Relaxed structures: NbNO

Films of NbNO with (110) faces were cut to different thicknesses. Each has the bulk's composition, and bare surfaces. Indices refer to the conventional cell of the ordered crystal (I41md). The in-plane lattice was held at the bulk's, and all atoms relaxed.

NbNO (I41md), relaxed in PBE (VASP):
{"group": "I4_1md", "cell": {"a": 3.933, "c": 10.38}, "sites": [["N", "4a", 0, 0, 0.0477], ["Nb", "4a", 0, 0, 0.2329], ["O", "4a", 0, 0, 0.4694]]}

The (110) surface of NbNO (I41md), 4.2 Å film, relaxed in PBE (VASP):
9
Lattice="5.5617 0 0 -2.7809 5.1901 0 0 0 15.7809" pbc="T T F"
O 1.85 4.245 6.059
N 1.127 0.677 6.747
Nb 1.288 2.585 6.776
N 2.781 2.688 7.89
O 0 3.361 7.89
Nb 2.781 4.888 7.89
N 4.435 0.677 9.034
Nb -1.288 2.585 9.005
O -1.85 4.245 9.722

The (110) surface of NbNO (I41md), 5.6 Å film, relaxed in PBE (VASP):
12
Lattice="5.5617 0 0 -2.7809 5.1901 0 0 0 17.1714" pbc="T T F"
O 1.639 4.396 6.179
N 1.384 0.712 6.482
Nb 1.387 2.591 6.944
Nb 2.761 5.176 7.545
O -0.165 2.233 7.95
N 2.727 3.058 8.128
N 4.117 0.463 9.044
O -1.555 4.828 9.222
Nb 4.152 2.581 9.626
Nb -0.003 5.186 10.227
N -0.007 3.307 10.689
O 3.029 1.801 10.992

The (110) surface of NbNO (I41md), 7.0 Å film, relaxed in PBE (VASP):
15
Lattice="5.5617 0 0 -2.7809 5.1901 0 0 0 18.5619" pbc="T T F"
N 1.119 0.754 6.348
O 1.378 4.447 6.545
Nb 1.534 2.598 6.912
N 3.237 3.017 7.615
Nb -2.626 5.131 7.734
O 0.373 2.293 8.345
N 4.171 0.461 9.281
Nb 4.171 2.314 9.281
O -1.39 4.863 9.281
O 2.408 2.293 10.216
Nb -0.155 5.131 10.828
N -0.456 3.017 10.947
Nb 1.247 2.598 11.65
O 1.403 4.447 12.017
N 1.662 0.754 12.214
